Relaxed structures: Ca2PtGe2

One point defect at a time was put into Ca2PtGe2: Ca vacancy (8-fold site); Pt-on-Ge antisite (9-fold site); Pt vacancy. The perfect cell has 30 atoms. Its lattice was held, and the atoms relaxed.

A neutral Ca vacancy (8-fold site) in Ca2PtGe2 (C2/m), 30-atom cell, relaxed in r2SCAN:
29
Lattice="-5.3384 -6.565 0.0036 -5.3384 6.565 0.0036 4.9541 0 -9.2813" pbc="T T T"
Ge -1.063 -4.344 -8.221
Ca 1.106 -2.182 -8.247
Ge -1.015 0 -8.222
Ca 1.106 2.182 -8.247
Ge -1.063 4.344 -8.221
Ca -2.001 -2.108 -6.294
Ca -7.228 0 -6.293
Ca -2.001 2.108 -6.294
Pt 0.366 0 -6.061
Pt -5.08 -2.228 -6.039
Pt -5.08 2.228 -6.039
Ge -4.237 0 -5.314
Ge -4.183 -4.379 -5.135
Ge -4.183 4.379 -5.135
Ge -1.548 -4.359 -4.116
Ge -1.528 0 -4.113
Ge -1.548 4.359 -4.116
Pt -0.712 -2.187 -3.181
Pt -6.062 0 -3.205
Pt -0.712 2.187 -3.181
Ca -3.776 -2.159 -3.035
Ca 1.56 0 -3.02
Ca -3.776 2.159 -3.035
Ge -4.559 0 -1.068
Ge -4.638 -4.309 -1.05
Ca -6.854 -2.096 -0.984
Ca -1.387 0 -0.969
Ca -6.854 2.096 -0.984
Ge -4.638 4.309 -1.05

A neutral Ca vacancy (8-fold site) in Ca2PtGe2 (C2/m), 30-atom cell, relaxed in PBEsol:
29
Lattice="-5.297 -6.5308 -0.003 -5.297 6.5308 -0.003 4.9043 0 -9.1914" pbc="T T T"
Ca 1.085 -2.162 -8.169
Ca 1.085 2.162 -8.169
Ge -1.065 -4.329 -8.142
Ge -1.044 0 -8.147
Ge -1.065 4.329 -8.142
Ca -2.003 -2.106 -6.239
Ca -7.189 0 -6.242
Ca -2.003 2.106 -6.239
Pt -5.052 -2.22 -5.986
Pt 0.337 0 -6.006
Pt -5.052 2.22 -5.986
Ge -4.201 0 -5.257
Ge -4.153 -4.36 -5.082
Ge -4.153 4.36 -5.082
Ge -1.549 -4.337 -4.084
Ge -1.534 0 -4.091
Ge -1.549 4.337 -4.084
Pt -0.7 -2.174 -3.159
Pt -6 0 -3.195
Pt -0.7 2.174 -3.159
Ca -3.739 -2.15 -3.01
Ca 1.555 0 -2.986
Ca -3.739 2.15 -3.01
Ge -4.59 -4.286 -1.052
Ge -4.523 0 -1.074
Ge -4.59 4.286 -1.052
Ca -6.798 -2.092 -0.986
Ca -1.383 0 -0.97
Ca -6.798 2.092 -0.986

A neutral Pt-on-Ge antisite (9-fold site) in Ca2PtGe2 (C2/m), 30-atom cell, relaxed in r2SCAN:
30
Lattice="-5.3384 -6.565 0.0036 -5.3384 6.565 0.0036 4.9541 0 -9.2813" pbc="T T T"
Ca -4.165 0 -8.272
Pt -1.013 0 -8.294
Ge -1.116 -4.393 -8.217
Ca 1.067 -2.157 -8.234
Ca 1.067 2.157 -8.234
Ge -1.116 4.393 -8.217
Ca -1.92 -2.154 -6.249
Ca -7.268 0 -6.24
Ca -1.92 2.154 -6.249
Pt -4.994 -2.192 -6.099
Pt -4.994 2.192 -6.099
Pt 0.31 0 -5.906
Ge -4.182 0 -5.177
Ge -4.162 -4.346 -5.132
Ge -4.162 4.346 -5.132
Ge -1.56 -4.36 -4.133
Ge -1.557 0 -4.081
Ge -1.56 4.36 -4.133
Pt -6.029 0 -3.29
Pt -0.729 -2.187 -3.174
Pt -0.729 2.187 -3.174
Ca -3.795 -2.2 -3.039
Ca 1.553 0 -3.027
Ca -3.795 2.2 -3.039
Ge -4.718 0 -1.139
Ge -4.619 -4.379 -1.045
Ca -6.822 -2.193 -1.017
Ca -1.472 0 -1.006
Ca -6.822 2.193 -1.017
Ge -4.619 4.379 -1.045

A neutral Pt-on-Ge antisite (9-fold site) in Ca2PtGe2 (C2/m), 30-atom cell, relaxed in PBEsol:
30
Lattice="-5.297 -6.5308 -0.003 -5.297 6.5308 -0.003 4.9043 0 -9.1914" pbc="T T T"
Ca 1.046 -2.137 -8.156
Ca -4.133 0 -8.203
Pt -1.035 0 -8.222
Ca 1.046 2.137 -8.156
Ge -1.124 -4.375 -8.138
Ge -1.124 4.375 -8.138
Ca -1.923 -2.139 -6.204
Ca -7.233 0 -6.193
Ca -1.923 2.139 -6.204
Pt -4.976 -2.179 -6.045
Pt -4.976 2.179 -6.045
Pt 0.291 0 -5.862
Ge -4.136 -4.324 -5.081
Ge -4.151 0 -5.127
Ge -4.136 4.324 -5.081
Ge -1.549 -4.336 -4.108
Ge -1.549 4.336 -4.108
Ge -1.558 0 -4.047
Pt -5.984 0 -3.265
Pt -0.713 -2.175 -3.154
Pt -0.713 2.175 -3.154
Ca -3.756 -2.189 -3.011
Ca 1.549 0 -2.994
Ca -3.756 2.189 -3.011
Ge -4.667 0 -1.137
Ge -4.578 -4.355 -1.047
Ca -6.771 -2.179 -1.014
Ca -1.464 0 -0.996
Ca -6.771 2.179 -1.014
Ge -4.578 4.355 -1.047

A neutral Pt vacancy in Ca2PtGe2 (C2/m), 30-atom cell, relaxed in r2SCAN:
29
Lattice="-5.3384 -6.565 0.0036 -5.3384 6.565 0.0036 4.9541 0 -9.2813" pbc="T T T"
Ca -4.245 0 -8.274
Ge -1.08 -4.369 -8.219
Ca 1.1 -2.196 -8.245
Ge -1.077 0 -8.211
Ca 1.1 2.196 -8.245
Ge -1.08 4.369 -8.219
Ca -1.916 -2.169 -6.27
Ca -1.916 2.169 -6.27
Ca -7.234 0 -6.19
Pt -5.037 -2.142 -6.011
Pt 0.347 0 -6.037
Pt -5.037 2.142 -6.011
Ge -4.043 0 -5.254
Ge -4.173 -4.354 -5.152
Ge -4.173 4.354 -5.152
Ge -1.656 -4.3 -4.147
Ge -1.567 0 -4.133
Ge -1.656 4.3 -4.147
Pt -0.742 -2.195 -3.197
Pt -0.742 2.195 -3.197
Ca 1.564 0 -3.062
Ca -3.862 -2.106 -3.037
Ca -3.862 2.106 -3.037
Ge -4.586 -4.395 -1.078
Ge -4.586 4.395 -1.078
Ca -6.789 -2.221 -1.028
Ge -4.588 0 -0.954
Ca -1.465 0 -1.025
Ca -6.789 2.221 -1.028

A neutral Pt vacancy in Ca2PtGe2 (C2/m), 30-atom cell, relaxed in PBEsol:
29
Lattice="-5.297 -6.5308 -0.003 -5.297 6.5308 -0.003 4.9043 0 -9.1914" pbc="T T T"
Ca 1.076 -2.184 -8.17
Ca -4.224 0 -8.199
Ca 1.076 2.184 -8.17
Ge -1.09 -4.348 -8.141
Ge -1.098 0 -8.136
Ge -1.09 4.348 -8.141
Ca -1.926 -2.164 -6.214
Ca -7.208 0 -6.161
Ca -1.926 2.164 -6.214
Pt -5.018 -2.133 -5.959
Pt 0.321 0 -5.992
Pt -5.018 2.133 -5.959
Ge -4.03 0 -5.189
Ge -4.152 -4.333 -5.104
Ge -4.152 4.333 -5.104
Ge -1.629 -4.305 -4.109
Ge -1.55 0 -4.104
Ge -1.629 4.305 -4.109
Pt -0.723 -2.189 -3.176
Pt -0.723 2.189 -3.176
Ca -3.811 -2.105 -3.009
Ca 1.57 0 -3.029
Ca -3.811 2.105 -3.009
Ge -4.542 -4.373 -1.079
Ge -4.542 4.373 -1.079
Ca -6.74 -2.214 -1.023
Ge -4.558 0 -0.976
Ca -1.453 0 -1.025
Ca -6.74 2.214 -1.023
